NaBiF2Cl2 (P4mm)

The starting structure is that of CaFCl (P4/nmm), with Ca replaced by equal parts of Na and Bi in one ordered arrangement.

Method
The geometry is from PBE (Quantum ESPRESSO, 45 Ry cutoff) under symmetry constraints. Single-point runs followed with the hybrid PBE0 (VASP). Values from the machine-learned potential SevenNet-l3i5 and PBE+D3 (VASP) follow a separate relaxation.

Computing times, on virtual CPUs of a shared server
Method | k-points | One run
PBE (Quantum ESPRESSO) | 7×7×4 | 2 min on 1 CPU
PBE+D3 (VASP) | 7×7×4 | not given
revTPSS (VASP) | 7×7×4 | not given
PBE0 (VASP) | 4×4×2 | not given
SevenNet-l3i5 | n/a | under 1 s on 1 CPU
One run is the wall time to compute the 6-atom cell from scratch, at fixed geometry with those k-points, plus any analysis of its bands, orbitals and charges, which differs between methods.

Spin-orbit coupling is left out of the properties listed below, though the crystal holds Bi.

Structure
The crystal is tetragonal (P4mm). Its primitive cell in POSCAR format:
NaBiF2Cl2
1.0
4.031 0 0
0 -4.031 0
0 0 -6.7909
F Na Cl Bi
2 1 2 1
Direct
0.5 0 0.0162
0 0.5 0.0162
0.5 0.5 0.7886
0.5 0.5 0.3553
0 0 0.6216
0 0 0.2022

Stability
At 0 K, SevenNet-l3i5 finds it unstable, with imaginary vibration at the zone centre (down to 31i cm⁻¹).

Properties
Band gap (eV): PBE gives 2.75, PBE0 gives 4.58, PBE+D3 gives 2.83
Formation energy (eV/atom): PBE gives −1.876, SevenNet-l3i5 gives −1.913
Volume per atom (Å³): PBE gives 18.39, SevenNet-l3i5 gives 17.97, PBE+D3 gives 17.99
Harmonic-mean electron mass (m_e): PBE gives 0.404

In PBE the gap is direct; the valence edge is mainly Cl p; the conduction edge is mainly Bi p.